CoPd3Ni8 (C2/m)

This crystal was modelled from CoNi2 (I4/mmm) by replacing 75% of the Co by Pd in an ordered pattern.

Method
r2SCAN: meta-GGA DFT, gave the structure
HSE06: hybrid DFT, relaxed for itself
PBEsol: plane-wave DFT, relaxed for itself

Computing times, on virtual CPUs of a shared AMD EPYC server
Method | k-points | One run
r2SCAN | 7×7×6 | 3 min on 2 CPUs
PBEsol | 7×7×6 | 2.2 min on 2 CPUs
HSE06 | 7×7×6 | 2.6 min on 16 CPUs
PBEsol+DMFT (w2dynamics) | 8×8×6 | not given
One run is the wall time to compute the 12-atom cell from scratch, at fixed geometry with those k-points, plus any analysis of its bands, orbitals and charges, which differs between methods. DMFT's k-points and times are for primitive cells, which can have fewer atoms, and one run covers its bands and all the iterations of its loop.

r2SCAN tends to overstate a metal's moments. HSE06 tends to make a metal's bands too wide and its moments too large, so a GGA is often nearer to measurement. Bulk CoPd3Ni8 was computed with parallel spins. At its relaxed geometry under PBEsol, the lower of two antiparallel starts ends about 35 meV per magnetic atom higher, and no other order was tried.

Properties
Property | r2SCAN | HSE06 | PBEsol
Formation energy (eV/atom) | 0.040 | −0.218 | 0.051
Spin moment per atom (μB) | 0.77 | 0.89 | 0.65
Volume per atom (Å³) | 11.83 | 12.48 | 11.55
Bulk modulus (GPa) | n/a | n/a | 220

It has no band gap in r2SCAN, and the states at the Fermi level are mainly Ni d. It has none in HSE06 either. The force field EAM disagrees on the bulk modulus, giving 156 GPa. Dynamical mean-field theory (PBEsol+DMFT in w2dynamics; U = 7.3 eV and J = 0.88 eV on Co d; U = 8.5 eV and J = 0.93 eV on Ni d; U = 5.1 eV and J = 0.7 eV on Pd d) describes the paramagnet at 600 K. Such results depend on U and J. The paramagnet is a metal whose carriers scatter off the localised d electrons of Co, so no mass enhancement is given. It has unscreened d moments of up to 1.8 μB.

Stability
At 0 K, r2SCAN finds no imaginary vibration at the zone centre. In r2SCAN it is unstable against its elements.

Structure
The crystal is monoclinic (C2/m). Its primitive cell in fractional coordinates:
a, b, c = 5.184, 5.184, 5.591 Å; α, β, γ = 103.42°, 76.58°, 89.97°
Pd 0 0 0
Pd 0 0.5 0
Pd 0.5 0 0
Co 0.5 0.5 0
Ni 0.341 0.659 0.6526
Ni 0.3425 0.1672 0.6529
Ni 0.8328 0.6575 0.6529
Ni 0.8337 0.1663 0.6536
Ni 0.6575 0.8328 0.3471
Ni 0.659 0.341 0.3474
Ni 0.1663 0.8337 0.3464
Ni 0.1672 0.3425 0.3471